Relaxed structures: SiGe3C4

A uniaxial stress strained SiGe3C4 along [001]. Positive strain is tensile. The atoms and the rest of the lattice relaxed, so that the only stress is the imposed one.

SiGe3C4 (P-43m), relaxed in PBEsol (Quantum ESPRESSO):
{"group": "P-43m", "cell": {"a": 4.511}, "sites": [["C", "4e", 0.2568, 0.2568, 0.2568], ["Ge", "3d", 0, 0, 0.5], ["Si", "1b", 0.5, 0.5, 0.5]]}

SiGe3C4 (P-43m), relaxed in r2SCAN+D3(BJ) (VASP):
{"group": "P-43m", "cell": {"a": 4.502}, "sites": [["C", "4e", 0.2571, 0.2571, 0.2571], ["Ge", "3d", 0, 0, 0.5], ["Si", "1b", 0.5, 0.5, 0.5]]}

SiGe3C4 (P-43m), -1% uniaxial strain along [001], relaxed in PBEsol (Quantum ESPRESSO):
{"group": "P-42m", "cell": {"a": 4.523, "c": 4.466}, "sites": [["C", "4n", 0.2568, 0.2568, 0.7569], ["Ge", "1a", 0, 0, 0], ["Ge", "2f", 0, 0.5, 0.5], ["Si", "1d", 0.5, 0.5, 0]]}

SiGe3C4 (P-43m), -1% uniaxial strain along [001], relaxed in r2SCAN+D3(BJ) (VASP):
{"group": "P-42m", "cell": {"a": 4.513, "c": 4.456}, "sites": [["C", "4n", 0.257, 0.257, 0.7572], ["Ge", "1a", 0, 0, 0], ["Ge", "2f", 0, 0.5, 0.5], ["Si", "1d", 0.5, 0.5, 0]]}

SiGe3C4 (P-43m), +1% uniaxial strain along [001], relaxed in PBEsol (Quantum ESPRESSO):
{"group": "P-42m", "cell": {"a": 4.499, "c": 4.556}, "sites": [["C", "4n", 0.2569, 0.2569, 0.7567], ["Ge", "1a", 0, 0, 0], ["Ge", "2f", 0, 0.5, 0.5], ["Si", "1d", 0.5, 0.5, 0]]}

SiGe3C4 (P-43m), +1% uniaxial strain along [001], relaxed in r2SCAN+D3(BJ) (VASP):
{"group": "P-42m", "cell": {"a": 4.491, "c": 4.547}, "sites": [["C", "4n", 0.2572, 0.2572, 0.757], ["Ge", "1a", 0, 0, 0], ["Ge", "2f", 0, 0.5, 0.5], ["Si", "1d", 0.5, 0.5, 0]]}

SiGe3C4 (P-43m), +2% uniaxial strain along [001], relaxed in PBEsol (Quantum ESPRESSO):
{"group": "P-42m", "cell": {"a": 4.489, "c": 4.601}, "sites": [["C", "4n", 0.2569, 0.2569, 0.7566], ["Ge", "1a", 0, 0, 0], ["Ge", "2f", 0, 0.5, 0.5], ["Si", "1d", 0.5, 0.5, 0]]}

SiGe3C4 (P-43m), +2% uniaxial strain along [001], relaxed in r2SCAN+D3(BJ) (VASP):
{"group": "P-42m", "cell": {"a": 4.48, "c": 4.592}, "sites": [["C", "4n", 0.2572, 0.2572, 0.7569], ["Ge", "1a", 0, 0, 0], ["Ge", "2f", 0, 0.5, 0.5], ["Si", "1d", 0.5, 0.5, 0]]}

SiGe3C4 (P-43m), +2% uniaxial strain along [001], other dimensions held, relaxed in PBEsol (Quantum ESPRESSO):
{"group": "P-42m", "cell": {"a": 4.511, "c": 4.601}, "sites": [["C", "4n", 0.2569, 0.2569, 0.7567], ["Ge", "1a", 0, 0, 0], ["Ge", "2f", 0, 0.5, 0.5], ["Si", "1d", 0.5, 0.5, 0]]}

SiGe3C4 (P-43m), +2% uniaxial strain along [001], other dimensions held, relaxed in r2SCAN+D3(BJ) (VASP):
{"group": "P-42m", "cell": {"a": 4.501, "c": 4.592}, "sites": [["C", "4n", 0.2572, 0.2572, 0.757], ["Ge", "1a", 0, 0, 0], ["Ge", "2f", 0, 0.5, 0.5], ["Si", "1d", 0.5, 0.5, 0]]}
